Relaxed structures: LaAg2In

Biaxial strain was applied to LaAg2In in the (110) plane. Positive strain is tensile. The atoms and the rest of the lattice relaxed, so that the only stress is the imposed one.

LaAg2In (Fm-3m), unstable to distortion according to a learned potential, relaxed in SCAN (VASP):
{"group": "Fm-3m", "cell": {"a": 7.173}, "sites": [["Ag", "8c", 0.25, 0.25, 0.25], ["In", "4a", 0, 0, 0], ["La", "4b", 0, 0, 0.5]]}

LaAg2In (Fm-3m), unstable to distortion according to a learned potential, relaxed in vdW-DF-C09 (SIESTA):
{"group": "Fm-3m", "cell": {"a": 7.121}, "sites": [["Ag", "8c", 0.25, 0.25, 0.25], ["In", "4a", 0, 0, 0], ["La", "4b", 0, 0, 0.5]]}

LaAg2In (Fm-3m), -1.5% biaxial strain in the (110) plane, relaxed in r2SCAN (VASP):
{"group": "Immm", "cell": {"a": 5.015, "b": 5.182, "c": 7.093}, "sites": [["Ag", "4j", 0, 0.5, 0.2571], ["In", "2a", 0, 0, 0], ["La", "2c", 0, 0, 0.5]]}

LaAg2In (Fm-3m), -1.5% biaxial strain in the (110) plane, relaxed in PBEsol (Quantum ESPRESSO):
{"group": "Immm", "cell": {"a": 4.95, "b": 5.113, "c": 7.0}, "sites": [["Ag", "4j", 0, 0.5, 0.2567], ["In", "2a", 0, 0, 0], ["La", "2c", 0, 0, 0.5]]}

LaAg2In (Fm-3m), -1.5% biaxial strain in the (110) plane, relaxed in vdW-DF-C09 (SIESTA):
{"group": "Immm", "cell": {"a": 4.959, "b": 5.109, "c": 7.014}, "sites": [["Ag", "4j", 0, 0.5, 0.2545], ["In", "2a", 0, 0, 0], ["La", "2c", 0, 0, 0.5]]}

LaAg2In (Fm-3m), +1.5% biaxial strain in the (110) plane, relaxed in r2SCAN (VASP):
{"group": "Immm", "cell": {"a": 5.008, "b": 5.168, "c": 7.309}, "sites": [["Ag", "4j", 0, 0.5, 0.2566], ["In", "2a", 0, 0, 0], ["La", "2c", 0, 0, 0.5]]}

LaAg2In (Fm-3m), +1.5% biaxial strain in the (110) plane, relaxed in PBEsol (Quantum ESPRESSO):
{"group": "Immm", "cell": {"a": 4.945, "b": 5.101, "c": 7.214}, "sites": [["Ag", "4j", 0, 0.5, 0.2563], ["In", "2a", 0, 0, 0], ["La", "2c", 0, 0, 0.5]]}

LaAg2In (Fm-3m), +1.5% biaxial strain in the (110) plane, relaxed in vdW-DF-C09 (SIESTA):
{"group": "Immm", "cell": {"a": 4.964, "b": 5.111, "c": 7.227}, "sites": [["Ag", "4j", 0, 0.5, 0.2548], ["In", "2a", 0, 0, 0], ["La", "2c", 0, 0, 0.5]]}

LaAg2In (Fm-3m), +3% biaxial strain in the (110) plane, relaxed in r2SCAN (VASP):
{"group": "Immm", "cell": {"a": 4.931, "b": 5.244, "c": 7.417}, "sites": [["Ag", "4j", 0, 0.5, 0.2625], ["In", "2a", 0, 0, 0], ["La", "2c", 0, 0, 0.5]]}

LaAg2In (Fm-3m), +3% biaxial strain in the (110) plane, relaxed in PBEsol (Quantum ESPRESSO):
{"group": "Immm", "cell": {"a": 4.865, "b": 5.176, "c": 7.32}, "sites": [["Ag", "4j", 0, 0.5, 0.262], ["In", "2a", 0, 0, 0], ["La", "2c", 0, 0, 0.5]]}

LaAg2In (Fm-3m), +3% biaxial strain in the (110) plane, relaxed in SCAN (VASP):
{"group": "Immm", "cell": {"a": 4.905, "b": 5.225, "c": 7.389}, "sites": [["Ag", "4j", 0, 0.5, 0.2635], ["In", "2a", 0, 0, 0], ["La", "2c", 0, 0, 0.5]]}

LaAg2In (Fm-3m), +3% biaxial strain in the (110) plane, relaxed in vdW-DF-C09 (SIESTA):
{"group": "Immm", "cell": {"a": 4.889, "b": 5.186, "c": 7.334}, "sites": [["Ag", "4j", 0, 0.5, 0.2597], ["In", "2a", 0, 0, 0], ["La", "2c", 0, 0, 0.5]]}

LaAg2In (Fm-3m), +3% biaxial strain in the (110) plane, other dimensions held, relaxed in r2SCAN (VASP):
{"group": "Immm", "cell": {"a": 5.092, "b": 5.244, "c": 7.417}, "sites": [["Ag", "4j", 0, 0.5, 0.2571], ["In", "2a", 0, 0, 0], ["La", "2c", 0, 0, 0.5]]}

LaAg2In (Fm-3m), +3% biaxial strain in the (110) plane, other dimensions held, relaxed in PBEsol (Quantum ESPRESSO):
{"group": "Immm", "cell": {"a": 5.025, "b": 5.176, "c": 7.32}, "sites": [["Ag", "4j", 0, 0.5, 0.2568], ["In", "2a", 0, 0, 0], ["La", "2c", 0, 0, 0.5]]}

LaAg2In (Fm-3m), +3% biaxial strain in the (110) plane, other dimensions held, relaxed in vdW-DF-C09 (SIESTA):
{"group": "Immm", "cell": {"a": 5.035, "b": 5.186, "c": 7.334}, "sites": [["Ag", "4j", 0, 0.5, 0.2551], ["In", "2a", 0, 0, 0], ["La", "2c", 0, 0, 0.5]]}
